Relaxed structures: MgW

The outermost plane of Mg on both faces of a (100) film of MgW was replaced by Li, Zn or In. The film has 14 atoms in its cell. They relaxed, at the in-plane lattice that an earlier step gave it.

A (100) film of MgW, about 12 Å thick, relaxed in PBE (VASP):
14
Lattice="4.7474 0 0 0 4.308 0 0 0 23.0813" pbc="T T F"
Mg 2.373 3.231 6.285
W 0 1.077 6.79
Mg 2.373 1.077 8.159
W 0 3.231 8.206
W 0 1.077 9.874
Mg 2.373 3.231 9.883
Mg 2.373 1.077 11.541
W 0 3.231 11.541
W 0 1.077 13.208
Mg 2.373 3.231 13.199
Mg 2.373 1.077 14.923
W 0 3.231 14.875
W 0 1.077 16.292
Mg 2.373 3.231 16.796

A (100) film of MgW, about 12 Å thick, with Li for the outermost Mg, relaxed in PBE (VASP):
14
Lattice="4.7474 0 0 0 4.308 0 0 0 23.5109" pbc="T T F"
Li 2.373 3.231 6.59
W 0 1.077 7.088
Mg 2.373 1.077 8.333
W 0 3.231 8.471
W 0 1.077 10.086
Mg 2.373 3.231 10.094
Mg 2.373 1.077 11.755
W 0 3.231 11.755
W 0 1.077 13.425
Mg 2.373 3.231 13.417
W 0 3.231 15.04
Mg 2.373 1.077 15.178
W 0 1.077 16.423
Li 2.373 3.231 16.921

A (100) film of MgW, about 12 Å thick, with Zn for the outermost Mg, relaxed in PBE (VASP):
14
Lattice="4.7474 0 0 0 4.308 0 0 0 23.5109" pbc="T T F"
Zn 2.373 3.231 6.842
W 0 1.077 7.008
Mg 2.373 1.077 8.387
W 0 3.231 8.414
W 0 1.077 10.095
Mg 2.373 3.231 10.106
Mg 2.373 1.077 11.755
W 0 3.231 11.755
W 0 1.077 13.416
Mg 2.373 3.231 13.405
Mg 2.373 1.077 15.124
W 0 3.231 15.097
W 0 1.077 16.503
Zn 2.373 3.231 16.669

A (100) film of MgW, about 12 Å thick, with In for the outermost Mg, relaxed in PBE (VASP):
14
Lattice="4.7474 0 0 0 4.308 0 0 0 23.5109" pbc="T T F"
In 2.373 3.231 6.472
W 0 1.077 6.973
Mg 2.373 1.077 8.403
W 0 3.231 8.415
W 0 1.077 10.097
Mg 2.373 3.231 10.103
Mg 2.373 1.077 11.755
W 0 3.231 11.755
W 0 1.077 13.413
Mg 2.373 3.231 13.408
Mg 2.373 1.077 15.108
W 0 3.231 15.096
W 0 1.077 16.538
In 2.373 3.231 17.039
